Si2TiS3Se3 (P3m1)

This crystal was derived from Sn2GeS3Se3 (P3m1; itself made from SnSe2 by substitution) by replacing Ge by Ti, then replacing Sn by Si.

Method
The geometry is from r2SCAN+D3(BJ) (our DFT code, 500 eV cutoff) under symmetry constraints. Values from rVV10 (our DFT code) follow a separate relaxation.

Computing times, on virtual CPUs of a shared AMD EPYC server
Method | k-points | One run
r2SCAN+D3(BJ) (our DFT code) | 10×10×2 | 74 s on 1 CPU
rVV10 (our DFT code) | 10×10×2 | 42 s on 1 CPU
SCAN (VASP) | 10×10×2 | not given
HSE06+D3(BJ) (VASP) | 10×10×2 | not given
RPA@r2SCAN (VASP) | n/a | not given
PBEsol+DMFT (w2dynamics) | 12×12×2 | not given
One run is the wall time to compute the 9-atom cell from scratch, at fixed geometry with those k-points, plus any analysis of its bands, orbitals and charges, which differs between methods. HSE06+D3(BJ) (VASP) takes its exact exchange from every second k-point along each axis. The RPA's time for a cell covers about twenty starts of its program, on the primitive cell and several k-meshes, which count as one run. DMFT's k-points and times are for primitive cells, which can have fewer atoms, and one run covers its bands and all the iterations of its loop.

The formation energy's elemental references include the S8 molecule. The density of states is a broadened average over interpolated bands, and can be 20% or more from the value at the Fermi level itself.

Structure
The crystal is trigonal (P3m1). Its primitive cell in JSON:
{"lattice_angstrom": [[3.4022, 0.0, 0.0], [-1.7011, 2.9464, 0.0], [0.0, 0.0, 17.899]], "species": ["S", "S", "S", "Ti", "Se", "Se", "Se", "Si", "Si"], "fractional": [[0.6667, 0.3333, 0.2511], [0.6667, 0.3333, 0.5924], [0.6667, 0.3333, 0.9263], [0.0, 0.0, 0.3274], [0.3333, 0.6667, 0.0782], [0.3333, 0.6667, 0.4176], [0.3333, 0.6667, 0.7444], [0.0, 0.0, 0.9983], [0.0, 0.0, 0.6644]]}

Properties
Property | r2SCAN+D3(BJ) | rVV10
Formation energy (eV/atom) | −0.840 | −0.685
Volume per atom (Å³) | 19.94 | 20.60
Bulk modulus (GPa) | n/a | 41
Density of states at E_F (states/eV per atom) | 0.08 | 0.10

It has no band gap in r2SCAN+D3(BJ), and the states at the Fermi level are mainly Ti d. It has none in HSE06+D3(BJ) either. Dynamical mean-field theory (PBEsol+DMFT in w2dynamics; U = 3.7 eV and J = 0.57 eV on Ti d; a static U of 3 eV on S p and 3 eV on Se p) describes the paramagnet at 600 K. Such results depend on U and J, and some true Mott insulators stay metals. The paramagnet is a Fermi liquid. It has a mass enhancement of 1.1 and no large unscreened d moment.

Stability
At 0 K, r2SCAN+D3(BJ) finds no imaginary vibration at the zone centre. The RPA's numerical error is about 5 meV per atom in a crystal with a clear gap and 15 in one without, or at times three times that, so it doesn't resolve smaller differences. In RPA@r2SCAN (VASP), at the r2SCAN+D3(BJ) geometry, this crystal's formation energy from the elements is −0.821 eV/atom.